Relaxed structures: Mg5ZnO6

One point defect at a time was put into Mg5ZnO6: O vacancy (next to 6 Mg); Mg vacancy (site 3 of 3). The perfect cell has 24 atoms. Its lattice was held, and the atoms relaxed.

A neutral Mg vacancy (site 3 of 3) in Mg5ZnO6 (C2/m), 24-atom cell, spin-polarized, relaxed in PBE (VASP):
23
Lattice="-1.7393 3.0159 4.9208 1.7393 3.0159 -4.9208 -7.8284 -1.5079 -0.0005" pbc="T T T"
Mg -6.009 1.518 -4.899
O 0.098 3.014 -3.794
Mg -4.299 1.531 -2.45
Zn 0.811 1.536 -2.462
Zn 0.788 4.485 -2.471
O -3.471 0.004 -1.225
O -0.82 1.425 -1.157
O -6.098 1.499 -1.214
O -3.576 3.014 -1.169
O -0.821 4.607 -1.152
Mg -2.635 1.515 -0.02
Mg -5.275 3.011 -0.022
Mg -0.044 3.009 -0.037
Mg -2.633 4.515 -0.021
Mg -5.15 0.004 0.061
O -6.921 0.009 1.24
O -4.393 1.585 1.168
O -6.956 3.01 1.248
O -1.765 3.01 1.196
O -4.394 4.445 1.168
Mg -6.058 1.49 2.462
Mg -3.478 3.015 2.463
O -7.799 1.527 3.698
